Relaxed structures: GaAl5

Films of GaAl5 with (100) faces were cut to different thicknesses. Each has the bulk's composition, and bare surfaces. The in-plane lattice was held at the bulk's, and all atoms relaxed.

GaAl5 (C2/m), relaxed in PBEsol (GPAW):
{"group": "C2/m", "cell": {"a": 12.412, "b": 2.911, "c": 5.613, "beta": 103.36}, "sites": [["Al", "2a", 0, 0, 0], ["Al", "4i", 0.1676, 0.5, 0.8347], ["Al", "4i", 0.168, 0.5, 0.3322], ["Ga", "2c", 0, 0, 0.5]]}

The (100) surface of GaAl5 (C2/m), 6.0 Å film, relaxed in PBEsol (GPAW):
6
Lattice="2.9111 0 0 0 5.6136 0 0 0 17.0372" pbc="T T F"
Al 0 0.034 6.417
Al 0 2.829 6.416
Al 1.456 1.436 8.519
Ga 1.456 4.243 8.519
Al 0 0.043 10.621
Al 0 2.838 10.62

The (100) surface of GaAl5 (C2/m), 12.0 Å film, relaxed in PBEsol (GPAW):
12
Lattice="2.9111 0 0 0 5.6136 0 0 0 23.0571" pbc="T T F"
Al 0 0.044 6.453
Al 0 2.859 6.463
Al 1.456 1.448 8.488
Ga 1.456 4.261 8.512
Al 0 0.059 10.541
Al 0 2.847 10.526
Al 1.456 1.46 12.531
Al 1.456 4.249 12.516
Ga 0 0.047 14.546
Al 0 2.86 14.569
Al 1.456 1.448 16.594
Al 1.456 4.263 16.604

The (100) surface of GaAl5 (C2/m), 18.1 Å film, relaxed in PBEsol (GPAW):
18
Lattice="2.9111 0 0 0 5.6136 0 0 0 29.0771" pbc="T T F"
Al 0 2.859 6.447
Al 0 0.051 6.455
Al 1.456 1.458 8.486
Ga 1.456 4.266 8.512
Al 0 0.071 10.528
Al 0 2.857 10.519
Al 1.456 1.473 12.522
Al 1.456 4.265 12.509
Ga 0 0.065 14.539
Al 0 2.872 14.539
Al 1.456 1.479 16.568
Al 1.456 4.271 16.555
Al 0 0.059 18.549
Al 0 2.887 18.558
Ga 1.456 1.478 20.565
Al 1.456 4.286 20.591
Al 0 0.079 22.622
Al 0 2.884 22.63
